Cubic RuAu3 from first principles

This crystal was built from RuPt3 (Pm-3m) by replacing Pt by Au.

How was it computed?
We optimised the atoms and lattice with plane-wave r2SCAN, keeping the symmetry. For comparison we relaxed it with PBEsol.

Computing times, on virtual CPUs of a shared AMD EPYC server
Method | k-points | One run
r2SCAN | 10×10×10 | 24 s on 1 CPU
PBEsol | 10×10×10 | 20 s on 1 CPU
r2SCAN+rVV10 | 10×10×10 | 15 s on 1 CPU
HSE06 | 8×8×8 | 32 s on 4 CPUs
HISS+SOC | 8×8×8 | 2.5 min on 12 CPUs
PBEsol+DMFT (w2dynamics) | 16×16×16 | not given
One run is the wall time to compute the 4-atom cell from scratch, at fixed geometry with those k-points, plus any analysis of its bands, orbitals and charges, which differs between methods. DMFT's k-points and times are for primitive cells, which can have fewer atoms, and one run covers its bands and all the iterations of its loop.

The plasma energy is the unscreened one, from the bands' slopes on the Fermi surface, which was sampled on a fine grid of its own, and not on the k-mesh. It is not the plasmon's energy, which is shifted by transitions between bands. Among metals that have been measured, Drude fits to optical data mostly come within 10% of such values for simple and noble metals. They are up to about 40% lower for transition metals and their compounds, and lower still for strongly correlated ones. Spin-orbit coupling can matter with Au: in tests on metals with 5d elements, it lowered the plasma energy by 5% typically and 17% at most. The resistivity is only the part that phonons cause in a perfect, ordered crystal, by the Boltzmann equation with harmonic phonons and no thermal expansion. In tests, half of 74 compounds measured 1.1 to 2 times r2SCAN's value, or 1.2 to 2.1 times PBEsol's, in part from their defects. A quarter measured more, carbides often several times as much, and a few about a third less than was computed. Spin-orbit coupling is left out, and can matter with Au: in tests with Ta, W, Re, Ir and Pt, leaving it out put the resistivity 4 to 36% low.

What does the calculation predict?
Property | Method and value
Formation energy (eV/atom) | r2SCAN gives 0.463, PBEsol gives 0.436
Volume per atom (Å³) | r2SCAN gives 16.54, PBEsol gives 16.10
Resistivity from phonons at 300 K (mean over directions), in μΩ cm | PBEsol gives 32.5
Drude plasma energy (mean over directions), in eV | r2SCAN gives 4.35, PBEsol gives 4.12

It has no band gap in r2SCAN, and the states at the Fermi level are mainly Ru d and Au d. It has none in HSE06 or HISS+SOC either. Dynamical mean-field theory (PBEsol+DMFT in w2dynamics; U = 4.7 eV and J = 0.62 eV on Ru d) describes the paramagnet at 600 K. Such results depend on U and J. The paramagnet is a Fermi liquid. It has a mass enhancement of 1.6 and unscreened d moments of up to 0.9 μB.

What is known of its stability?
At 0 K, PBEsol finds no imaginary vibration in a supercell of 864 atoms. In r2SCAN it is unstable against its elements.

Where are the atoms?
The crystal is cubic (Pm-3m). Its primitive cell in extended XYZ format, in Å:
4
Lattice="4.0447 0 0 0 4.0447 0 0 0 4.0447" pbc="T T T"
Ru 0 0 0
Au 0 2.022 2.022
Au 2.022 0 2.022
Au 2.022 2.022 0